Relaxed structures: AgIn2

Superlattices of AgIn2 and AuIn2 were built with (001) interfaces. Each has n planes of Ag and then n of Au, and n was varied. Each stands free: its atoms and lattice relaxed, so the two kinds of layer share one in-plane lattice. The two pure crystals are given unstrained, in the same structure.

AgIn2 (I4/mcm), relaxed in r2SCAN (VASP):
{"group": "I4/mcm", "cell": {"a": 6.857, "c": 5.741}, "sites": [["Ag", "4a", 0, 0, 0.25], ["In", "8h", 0.1551, 0.3449, 0.5]]}

AgAuIn4 (P4/nbm), 1 + 1 superlattice, relaxed in PBEsol (VASP):
{"group": "P4/nbm", "origin": 2, "cell": {"a": 6.764, "c": 5.694}, "sites": [["Ag", "2b", 0.25, 0.25, 0.5], ["Au", "2a", 0.25, 0.25, 0], ["In", "8m", 0.0956, 0.5956, 0.2483]]}

AgAuIn4 (P4/mbm), 2 + 2 superlattice, relaxed in PBEsol (VASP):
{"group": "P4/mbm", "cell": {"a": 6.813, "c": 11.203}, "sites": [["Ag", "4e", 0, 0, 0.3762], ["Au", "4e", 0, 0, 0.1263], ["In", "4g", 0.1524, 0.3476, 0], ["In", "4h", 0.1556, 0.3444, 0.5], ["In", "8k", 0.1541, 0.6541, 0.249]]}

AuIn2 (I4/mcm), relaxed in r2SCAN (VASP):
{"group": "I4/mcm", "cell": {"a": 6.798, "c": 5.787}, "sites": [["Au", "4a", 0, 0, 0.25], ["In", "8h", 0.1541, 0.3459, 0.5]]}

AuIn2 (I4/mcm), relaxed in PBEsol (VASP):
{"group": "I4/mcm", "cell": {"a": 6.758, "c": 5.7}, "sites": [["Au", "4a", 0, 0, 0.25], ["In", "8h", 0.1538, 0.3462, 0.5]]}
